Relaxed structures: Hg2Zn6S5Se3

One point defect at a time was put into Hg2Zn6S5Se3: S vacancy (site 1 of 5); Se-on-S antisite (site 1 of 5); S vacancy (site 2 of 5). The perfect cell has 48 atoms. Its lattice was held, and the atoms relaxed.

Hg2Zn6S5Se3 (R3m), relaxed in HSE06:
{"group": "R3m", "cell": {"a": 3.981, "c": 78.88}, "sites": [["Hg", "3a", 0, 0, 0.0018], ["Hg", "3a", 0, 0, 0.3802], ["S", "3a", 0, 0, 0.0335], ["S", "3a", 0, 0, 0.1566], ["S", "3a", 0, 0, 0.4123], ["S", "3a", 0, 0, 0.5287], ["S", "3a", 0, 0, 0.7844], ["Se", "3a", 0, 0, 0.2777], ["Se", "3a", 0, 0, 0.6529], ["Se", "3a", 0, 0, 0.9023], ["Zn", "3a", 0, 0, 0.1268], ["Zn", "3a", 0, 0, 0.2465], ["Zn", "3a", 0, 0, 0.499], ["Zn", "3a", 0, 0, 0.6218], ["Zn", "3a", 0, 0, 0.7546], ["Zn", "3a", 0, 0, 0.8711]]}

Hg2Zn6S5Se3 (R3m), relaxed in r2SCAN+rVV10:
{"group": "R3m", "cell": {"a": 3.932, "c": 78.56}, "sites": [["Hg", "3a", 0, 0, 0.0018], ["Hg", "3a", 0, 0, 0.3808], ["S", "3a", 0, 0, 0.0334], ["S", "3a", 0, 0, 0.1566], ["S", "3a", 0, 0, 0.4128], ["S", "3a", 0, 0, 0.5286], ["S", "3a", 0, 0, 0.7847], ["Se", "3a", 0, 0, 0.2771], ["Se", "3a", 0, 0, 0.6521], ["Se", "3a", 0, 0, 0.9019], ["Zn", "3a", 0, 0, 0.1271], ["Zn", "3a", 0, 0, 0.2462], ["Zn", "3a", 0, 0, 0.499], ["Zn", "3a", 0, 0, 0.6213], ["Zn", "3a", 0, 0, 0.7551], ["Zn", "3a", 0, 0, 0.8709]]}

A neutral S vacancy (site 1 of 5) in Hg2Zn6S5Se3 (R3m), 48-atom cell, relaxed in HSE06:
47
Lattice="-5.9721 3.448 0 0 -6.8959 0 1.9907 1.1493 26.2932" pbc="T T T"
Hg 0 0 1.098
S -1.991 -3.446 2.605
S -3.98 -0.002 2.605
Hg -0.001 -4.91 3.396
Hg -1.709 -0.987 3.393
Hg -4.253 2.454 3.396
S 0 -4.631 5.999
S -1.961 -1.132 5.996
S -4.01 2.315 5.999
Zn -3.98 -2.298 6.75
Zn 0 -2.298 6.751
Zn -1.991 1.149 6.751
S -3.975 -2.295 9.135
S 0 -2.306 9.135
S -1.997 1.153 9.135
Zn -1.991 -3.448 9.897
Zn -3.981 0 9.897
Zn 0 0 9.884
S -1.99 -3.448 12.278
S -3.981 0.001 12.278
S 0 0 12.269
Zn 0.001 -4.599 13.033
Zn -1.991 -1.149 13.033
Zn -3.982 2.301 13.033
S 0.002 -4.599 15.416
S -1.992 -1.15 15.416
S -3.982 2.301 15.416
Zn -3.981 -2.299 16.179
Zn 0 -2.299 16.167
Zn -1.991 1.149 16.167
Se -3.982 -2.299 18.688
Se 0 -2.299 18.667
Se -1.991 1.149 18.667
Zn -1.984 -3.452 19.573
Zn -3.982 0.008 19.573
Zn -0.008 -0.004 19.573
Se -1.96 -3.467 22.071
Se -3.982 0.036 22.071
Se -0.033 -0.019 22.072
Zn 0.047 -4.626 22.967
Zn -2.04 -1.178 22.968
Zn -3.982 2.354 22.967
Se 0.243 -4.739 25.462
Se -2.235 -1.291 25.464
Se -3.982 2.58 25.462
Hg 0 -2.299 26.254
Hg -1.992 1.15 26.254

A neutral S vacancy (site 1 of 5) in Hg2Zn6S5Se3 (R3m), 48-atom cell, relaxed in PBEsol:
47
Lattice="-5.8917 3.4016 0 0 -6.8032 0 1.9639 1.1339 26.1026" pbc="T T T"
Hg -1.962 -3.401 0.085
Hg -3.927 0.001 0.085
Hg 0.002 0.001 1.033
S -1.962 -3.401 2.646
S -3.926 0.001 2.646
Hg 0.002 -4.977 3.368
Hg -1.579 -0.911 3.368
Hg -4.309 2.49 3.368
S 0.001 -4.565 5.964
S -1.938 -1.119 5.964
S -3.953 2.283 5.964
Zn -3.926 -2.267 6.707
Zn 0 -2.268 6.706
Zn -1.964 1.135 6.706
S -3.92 -2.263 9.071
S 0 -2.276 9.07
S -1.971 1.138 9.07
Zn -1.964 -3.402 9.824
Zn -3.928 0 9.824
Zn 0 0 9.808
S -1.964 -3.402 12.184
S -3.928 0 12.184
S -0.001 -0.001 12.173
Zn 0 -4.538 12.93
Zn -1.964 -1.134 12.93
Zn -3.93 2.269 12.93
S 0.001 -4.538 15.292
S -1.966 -1.135 15.292
S -3.929 2.269 15.292
Zn -3.929 -2.268 16.046
Zn -0.001 -2.269 16.033
Zn -1.965 1.133 16.033
Se -3.929 -2.268 18.535
Se -0.001 -2.268 18.514
Se -1.965 1.133 18.514
Zn -1.958 -3.406 19.421
Zn -3.929 0.008 19.421
Zn -0.008 -0.005 19.421
Se -1.935 -3.419 21.895
Se -3.928 0.034 21.895
Se -0.03 -0.017 21.895
Zn 0.042 -4.561 22.792
Zn -2.008 -1.159 22.792
Zn -3.928 2.317 22.792
Se 0.227 -4.666 25.259
Se -2.189 -1.264 25.26
Se -3.927 2.53 25.259

A neutral S vacancy (site 1 of 5) in Hg2Zn6S5Se3 (R3m), 48-atom cell, relaxed in r2SCAN:
47
Lattice="-5.9291 3.4232 0 0 -6.8463 0 1.9764 1.1411 26.2846" pbc="T T T"
Hg -1.976 -3.423 0.106
Hg -3.953 0 0.106
Hg 0 0 0.978
S -1.976 -3.423 2.682
S -3.952 0 2.682
Hg 0.001 -5.025 3.393
Hg -1.575 -0.909 3.392
Hg -4.352 2.513 3.393
S 0.001 -4.595 6.019
S -1.949 -1.125 6.018
S -3.979 2.298 6.019
Zn -3.952 -2.282 6.766
Zn 0 -2.282 6.766
Zn -1.976 1.141 6.766
S -3.945 -2.278 9.143
S 0 -2.29 9.143
S -1.984 1.145 9.143
Zn -1.976 -3.423 9.902
Zn -3.953 0 9.902
Zn 0 0 9.886
S -1.976 -3.424 12.274
S -3.953 0.001 12.274
S -0.001 0 12.264
Zn 0.001 -4.566 13.026
Zn -1.976 -1.141 13.026
Zn -3.954 2.284 13.026
S 0.001 -4.566 15.4
S -1.978 -1.142 15.4
S -3.954 2.284 15.4
Zn 0 -2.283 16.148
Zn -1.977 1.141 16.148
Zn -3.953 -2.282 16.16
Se 0 -2.283 18.642
Se -1.977 1.141 18.642
Se -3.953 -2.282 18.661
Zn -1.97 -3.427 19.547
Zn -3.953 0.007 19.547
Zn -0.007 -0.004 19.547
Se -1.951 -3.438 22.036
Se -3.953 0.029 22.036
Se -0.026 -0.015 22.036
Zn 0.038 -4.587 22.932
Zn -2.016 -1.164 22.932
Zn -3.953 2.327 22.932
Se 0.199 -4.679 25.412
Se -2.175 -1.256 25.412
Se -3.953 2.512 25.412

A neutral S vacancy (site 1 of 5) in Hg2Zn6S5Se3 (R3m), 48-atom cell, relaxed in r2SCAN+rVV10:
47
Lattice="-5.8984 3.4054 0 0 -6.8109 0 1.9661 1.1351 26.1868" pbc="T T T"
Hg -1.966 -3.406 0.138
Hg -3.932 0 0.138
Hg 0 0 0.968
S -1.966 -3.405 2.693
S -3.932 0 2.693
Hg 0 -5.024 3.373
Hg -1.546 -0.893 3.373
Hg -4.351 2.512 3.373
S 0 -4.57 5.984
S -1.94 -1.12 5.984
S -3.957 2.285 5.984
Zn -3.931 -2.269 6.731
Zn 0 -2.271 6.73
Zn -1.967 1.136 6.73
S -3.925 -2.266 9.1
S 0 -2.279 9.1
S -1.973 1.14 9.1
Zn 0 0 9.841
Zn -1.966 -3.405 9.858
Zn -3.932 0 9.858
S -1.966 -3.406 12.223
S -3.932 0.001 12.223
S -0.001 0 12.212
Zn 0.001 -4.543 12.973
Zn -1.966 -1.135 12.973
Zn -3.934 2.272 12.973
S 0.001 -4.542 15.341
S -1.967 -1.136 15.341
S -3.933 2.272 15.341
Zn -3.932 -2.27 16.1
Zn 0 -2.271 16.087
Zn -1.967 1.135 16.087
Se -3.932 -2.27 18.591
Se 0 -2.271 18.572
Se -1.967 1.135 18.572
Zn -1.96 -3.409 19.48
Zn -3.933 0.008 19.48
Zn -0.007 -0.004 19.479
Se -1.941 -3.421 21.958
Se -3.933 0.03 21.958
Se -0.026 -0.015 21.958
Zn 0.038 -4.563 22.856
Zn -2.004 -1.157 22.856
Zn -3.933 2.314 22.856
Se 0.196 -4.654 25.324
Se -2.162 -1.248 25.324
Se -3.932 2.496 25.324

A neutral Se-on-S antisite (site 1 of 5) in Hg2Zn6S5Se3 (R3m), 48-atom cell, relaxed in HSE06:
48
Lattice="-5.9721 3.448 0 0 -6.8959 0 1.9907 1.1493 26.2932" pbc="T T T"
Hg -1.988 -3.445 0.292
Hg -3.978 0.001 0.292
Se 0.001 0 2.413
S -1.991 -3.448 2.74
S -3.982 0 2.74
Hg 0 -4.666 3.737
Hg -1.932 -1.115 3.736
Hg -4.041 2.333 3.737
S -0.001 -4.599 6.263
S -1.99 -1.149 6.262
S -3.983 2.299 6.263
Zn -3.983 -2.299 6.964
Zn -0.001 -2.298 6.964
Zn -1.99 1.148 6.964
S -3.981 -2.299 9.311
S -0.001 -2.3 9.311
S -1.992 1.149 9.311
Zn -1.991 -3.448 10.02
Zn -3.982 0 10.02
Zn 0 0 10.019
S -1.992 -3.448 12.364
S -3.982 -0.001 12.364
S 0 0 12.363
Zn -0.001 -4.597 13.072
Zn -1.99 -1.149 13.072
Zn -3.982 2.297 13.072
S -0.002 -4.597 15.417
S -1.99 -1.149 15.417
S -3.982 2.297 15.417
Zn -3.982 -2.299 16.114
Zn 0 -2.299 16.124
Zn -1.991 1.149 16.124
Se -3.981 -2.299 18.571
Se 0 -2.299 18.586
Se -1.991 1.149 18.586
Zn -1.996 -3.445 19.43
Zn -3.981 -0.006 19.43
Zn 0.005 0.003 19.43
Se -2.011 -3.436 21.885
Se -3.981 -0.024 21.885
Se 0.022 0.013 21.885
Zn -0.029 -4.58 22.731
Zn -1.96 -1.132 22.73
Zn -3.981 2.264 22.731
Se -0.128 -4.521 25.182
Se -1.862 -1.075 25.181
Se -3.979 2.15 25.182
Hg -3.982 -2.299 25.908

A neutral Se-on-S antisite (site 1 of 5) in Hg2Zn6S5Se3 (R3m), 48-atom cell, relaxed in PBEsol:
48
Lattice="-5.8917 3.4016 0 0 -6.8032 0 1.9639 1.1339 26.1026" pbc="T T T"
Hg -1.96 -3.399 0.357
Hg -3.923 0.002 0.357
Se -0.001 0 2.294
S -1.965 -3.401 2.77
S -3.928 -0.001 2.77
Hg -0.001 -4.663 3.746
Hg -1.853 -1.07 3.748
Hg -4.039 2.331 3.746
S 0 -4.541 6.251
S -1.96 -1.131 6.251
S -3.933 2.27 6.251
Zn -3.928 -2.268 6.939
Zn 0 -2.268 6.94
Zn -1.964 1.134 6.94
S -3.926 -2.267 9.263
S 0 -2.27 9.264
S -1.966 1.135 9.264
Zn -1.965 -3.402 9.962
Zn -3.928 -0.001 9.962
Zn 0 0 9.957
S -1.965 -3.401 12.282
S -3.928 -0.001 12.282
S 0 0 12.278
Zn -0.002 -4.535 12.977
Zn -1.962 -1.133 12.977
Zn -3.929 2.266 12.977
S -0.002 -4.535 15.298
S -1.962 -1.133 15.298
S -3.928 2.265 15.298
Zn -3.928 -2.268 15.978
Zn 0 -2.268 15.995
Zn -1.964 1.134 15.995
Se -3.928 -2.268 18.411
Se 0 -2.268 18.433
Se -1.964 1.134 18.433
Zn -1.972 -3.398 19.272
Zn -3.928 -0.009 19.272
Zn 0.007 0.004 19.272
Se -1.991 -3.386 21.701
Se -3.928 -0.031 21.701
Se 0.026 0.015 21.701
Zn -0.036 -4.515 22.547
Zn -1.928 -1.113 22.549
Zn -3.928 2.226 22.547
Se -0.171 -4.433 24.971
Se -1.789 -1.033 24.973
Se -3.925 2.068 24.971
Hg -3.926 -2.267 25.564

A neutral Se-on-S antisite (site 1 of 5) in Hg2Zn6S5Se3 (R3m), 48-atom cell, relaxed in r2SCAN:
48
Lattice="-5.9291 3.4232 0 0 -6.8463 0 1.9764 1.1411 26.2846" pbc="T T T"
Hg -1.975 -3.421 0.366
Hg -3.95 0.001 0.366
Se -0.001 0 2.294
S -1.977 -3.423 2.794
S -3.953 0 2.794
Hg 0 -4.714 3.775
Hg -1.847 -1.066 3.777
Hg -4.083 2.357 3.775
S 0 -4.569 6.302
S -1.973 -1.139 6.302
S -3.957 2.284 6.302
Zn -3.954 -2.283 6.997
Zn 0 -2.281 6.997
Zn -1.976 1.141 6.997
S -3.951 -2.281 9.332
S 0 -2.285 9.333
S -1.979 1.142 9.333
Zn -1.977 -3.423 10.04
Zn -3.953 0 10.04
Zn 0 0 10.035
S -1.977 -3.423 12.371
S -3.953 -0.001 12.371
S 0 0 12.368
Zn -0.002 -4.564 13.075
Zn -1.975 -1.14 13.075
Zn -3.953 2.281 13.075
S -0.002 -4.563 15.408
S -1.974 -1.14 15.408
S -3.953 2.28 15.408
Zn -3.953 -2.282 16.098
Zn 0 -2.282 16.114
Zn -1.977 1.141 16.114
Se -3.953 -2.282 18.542
Se 0 -2.282 18.564
Se -1.977 1.141 18.564
Zn -1.984 -3.419 19.406
Zn -3.953 -0.009 19.406
Zn 0.007 0.004 19.406
Se -2.006 -3.406 21.847
Se -3.953 -0.034 21.847
Se 0.029 0.017 21.846
Zn -0.041 -4.54 22.697
Zn -1.935 -1.117 22.696
Zn -3.953 2.234 22.697
Se -0.178 -4.46 25.133
Se -1.795 -1.037 25.133
Se -3.951 2.075 25.133
Hg -3.951 -2.281 25.65

A neutral Se-on-S antisite (site 1 of 5) in Hg2Zn6S5Se3 (R3m), 48-atom cell, relaxed in r2SCAN+rVV10:
48
Lattice="-5.8984 3.4054 0 0 -6.8109 0 1.9661 1.1351 26.1868" pbc="T T T"
Hg -1.965 -3.404 0.391
Hg -3.93 0 0.391
Se 0 0 2.232
S -1.966 -3.405 2.808
S -3.932 0 2.808
Hg 0 -4.719 3.762
Hg -1.811 -1.046 3.763
Hg -4.087 2.359 3.762
S 0 -4.547 6.276
S -1.96 -1.132 6.276
S -3.938 2.273 6.276
Zn -3.932 -2.27 6.967
Zn 0 -2.27 6.967
Zn -1.966 1.135 6.967
S -3.93 -2.269 9.295
S 0 -2.273 9.296
S -1.969 1.137 9.296
Zn -1.966 -3.405 10
Zn -3.932 0 10
Zn 0 0 9.994
S -1.967 -3.405 12.324
S -3.932 -0.001 12.324
S 0.001 0 12.32
Zn -0.002 -4.54 13.025
Zn -1.964 -1.134 13.025
Zn -3.933 2.269 13.025
S -0.002 -4.54 15.35
S -1.964 -1.134 15.35
S -3.933 2.268 15.35
Zn -3.932 -2.27 16.036
Zn 0 -2.271 16.055
Zn -1.966 1.135 16.055
Se -3.932 -2.27 18.47
Se 0 -2.271 18.496
Se -1.966 1.135 18.496
Zn -1.975 -3.401 19.337
Zn -3.932 -0.01 19.337
Zn 0.008 0.005 19.336
Se -1.999 -3.387 21.767
Se -3.932 -0.038 21.767
Se 0.033 0.019 21.767
Zn -0.045 -4.515 22.618
Zn -1.921 -1.109 22.618
Zn -3.933 2.218 22.618
Se -0.192 -4.428 25.045
Se -1.773 -1.023 25.044
Se -3.931 2.048 25.045
Hg -3.932 -2.27 25.501

A neutral S vacancy (site 2 of 5) in Hg2Zn6S5Se3 (R3m), 48-atom cell, relaxed in HSE06:
47
Lattice="-5.9721 3.448 0 0 -6.8959 0 1.9907 1.1493 26.2932" pbc="T T T"
Hg -2.029 -3.47 0.147
Hg -5.748 -3.477 0.268
Hg -3.894 0.209 0.268
S -2.166 -3.549 2.68
S -3.905 0.33 2.781
S -5.648 3.349 2.781
Hg 0.062 -4.546 3.008
Hg -1.915 -1.121 3.008
Hg -3.796 2.405 5.022
S -0.046 -4.625 6.054
S -2.037 -1.175 6.054
Zn -4.026 -2.025 6.865
Zn -1.776 0.974 6.865
Zn -0.503 -2.589 6.986
S -4.042 -2.358 9.182
S -0.055 -2.33 9.23
S -2.073 1.127 9.182
Zn -4.034 -0.062 9.946
Zn -0.08 -0.015 9.946
Zn -2.056 -3.486 9.975
S -2.038 -3.476 12.303
S -4.025 -0.029 12.286
S -0.047 -0.023 12.286
Zn -0.04 -4.624 13.048
Zn -2.034 -1.171 13.048
Zn -4.029 2.271 13.045
S -0.023 -4.612 15.384
S -2.015 -1.162 15.384
S -4.008 2.283 15.382
Zn -4.002 -2.313 16.136
Zn -0.024 -2.312 16.135
Zn -2.014 1.138 16.136
Se -3.978 -2.299 18.59
Se -0.001 -2.299 18.588
Se -1.99 1.153 18.59
Zn -1.985 -3.445 19.489
Zn -3.978 0.002 19.476
Zn 0.003 0.001 19.476
Se -1.959 -3.43 21.944
Se -3.959 0.017 21.923
Se 0.026 0.011 21.923
Zn 0.031 -4.589 22.82
Zn -1.968 -1.127 22.82
Zn -3.95 2.317 22.813
Se 0.161 -4.631 25.261
Se -1.94 -0.993 25.261
Se -3.961 2.31 25.259

A neutral S vacancy (site 2 of 5) in Hg2Zn6S5Se3 (R3m), 48-atom cell, relaxed in PBEsol:
47
Lattice="-5.8917 3.4016 0 0 -6.8032 0 1.9639 1.1339 26.1026" pbc="T T T"
Hg -1.981 -3.411 0.133
Hg -5.552 -3.422 0.367
Hg -3.775 0.304 0.367
S -2.167 -3.519 2.669
S -3.826 0.384 2.863
S -5.508 3.298 2.863
Hg 0.065 -4.457 3.072
Hg -1.863 -1.117 3.072
Hg -3.719 2.388 5.001
S -0.06 -4.575 5.983
S -2.028 -1.166 5.983
Zn -3.984 -2.112 6.756
Zn -1.857 1.007 6.756
Zn -0.517 -2.566 6.934
S -4.008 -2.345 9.077
S -2.071 1.103 9.077
S -0.074 -2.311 9.154
Zn -3.995 -0.079 9.841
Zn -0.102 -0.019 9.841
Zn -2.056 -3.454 9.878
S -2.027 -3.438 12.192
S -3.986 -0.04 12.169
S -0.063 -0.03 12.169
Zn -0.054 -4.571 12.929
Zn -2.021 -1.163 12.929
Zn -3.992 2.231 12.923
S -3.965 2.246 15.249
S -0.033 -4.556 15.253
S -1.999 -1.152 15.253
Zn -3.959 -2.288 15.998
Zn -0.034 -2.287 15.996
Zn -1.997 1.117 15.998
Se -3.928 -2.271 18.442
Se -0.005 -2.27 18.438
Se -1.967 1.135 18.442
Zn -1.961 -3.4 19.345
Zn -3.93 0 19.331
Zn -0.001 -0.002 19.331
Se -1.928 -3.381 21.787
Se -3.907 0.018 21.766
Se 0.026 0.009 21.766
Zn 0.031 -4.53 22.671
Zn -1.944 -1.11 22.671
Zn -3.891 2.289 22.658
Se 0.242 -4.592 25.092
Se -1.892 -0.896 25.092
Se -3.861 2.306 25.091

A neutral S vacancy (site 2 of 5) in Hg2Zn6S5Se3 (R3m), 48-atom cell, relaxed in r2SCAN:
47
Lattice="-5.9291 3.4232 0 0 -6.8463 0 1.9764 1.1411 26.2846" pbc="T T T"
Hg -1.991 -3.431 0.109
Hg -5.636 -3.445 0.331
Hg -3.825 0.265 0.331
S -2.215 -3.561 2.662
S -3.886 0.351 2.839
S -5.592 3.305 2.839
Hg 0.029 -4.504 3.006
Hg -1.91 -1.146 3.006
Hg -3.78 2.382 5.127
S -0.051 -4.593 6.058
S -2.027 -1.17 6.058
Zn -4.002 -2.033 6.867
Zn -1.785 0.974 6.867
Zn -0.501 -2.571 6.998
S -4.016 -2.345 9.179
S -0.055 -2.314 9.23
S -2.062 1.118 9.179
Zn -4.006 -0.064 9.946
Zn -0.082 -0.014 9.946
Zn -2.044 -3.462 9.973
S -2.025 -3.451 12.294
S -3.998 -0.031 12.276
S -0.049 -0.024 12.276
Zn -0.042 -4.592 13.041
Zn -2.021 -1.163 13.041
Zn -4.002 2.254 13.037
S -0.025 -4.58 15.368
S -2.003 -1.155 15.368
S -3.981 2.266 15.365
Zn -3.975 -2.297 16.122
Zn -0.025 -2.297 16.12
Zn -2.001 1.129 16.122
Se -3.951 -2.284 18.568
Se -0.002 -2.283 18.564
Se -1.977 1.143 18.568
Zn -1.972 -3.421 19.471
Zn -3.952 0.001 19.459
Zn 0.001 0 19.459
Se -1.946 -3.406 21.916
Se -3.936 0.015 21.897
Se 0.021 0.007 21.897
Zn 0.025 -4.561 22.802
Zn -1.961 -1.121 22.802
Zn -3.922 2.3 22.788
Se 0.2 -4.617 25.228
Se -1.922 -0.942 25.228
Se -3.893 2.316 25.223

A neutral S vacancy (site 2 of 5) in Hg2Zn6S5Se3 (R3m), 48-atom cell, relaxed in r2SCAN+rVV10:
47
Lattice="-5.8984 3.4054 0 0 -6.8109 0 1.9661 1.1351 26.1868" pbc="T T T"
Hg -1.937 -3.389 0.059
Hg -5.543 -3.407 0.404
Hg -3.756 0.309 0.404
S -2.252 -3.571 2.627
S -3.885 0.34 2.895
S -5.581 3.277 2.895
Hg -0.016 -4.475 3.035
Hg -1.917 -1.181 3.035
Hg -3.783 2.357 5.084
S -0.055 -4.573 6.007
S -2.021 -1.166 6.007
Zn -3.984 -2.089 6.791
Zn -1.835 0.999 6.791
Zn -0.474 -2.544 6.94
S -3.998 -2.338 9.112
S -2.058 1.112 9.112
S -0.055 -2.302 9.174
Zn -2.038 -3.447 9.911
Zn -3.986 -0.068 9.88
Zn -0.086 -0.012 9.88
S -2.015 -3.434 12.23
S -3.978 -0.032 12.211
S -0.051 -0.024 12.211
Zn -0.043 -4.569 12.977
Zn -2.012 -1.158 12.977
Zn -3.983 2.241 12.971
S -0.025 -4.557 15.304
S -1.993 -1.149 15.304
S -3.961 2.254 15.299
Zn -3.956 -2.286 16.058
Zn -0.026 -2.285 16.054
Zn -1.992 1.123 16.058
Se -3.931 -2.273 18.503
Se -0.002 -2.271 18.496
Se -1.968 1.137 18.503
Zn -1.961 -3.402 19.407
Zn -3.933 0.001 19.397
Zn 0 -0.001 19.397
Se -1.933 -3.386 21.849
Se -3.92 0.014 21.832
Se 0.018 0.003 21.832
Zn 0.021 -4.542 22.744
Zn -1.957 -1.116 22.744
Zn -3.899 2.289 22.721
Se 0.239 -4.61 25.163
Se -1.907 -0.894 25.163
Se -3.814 2.338 25.152
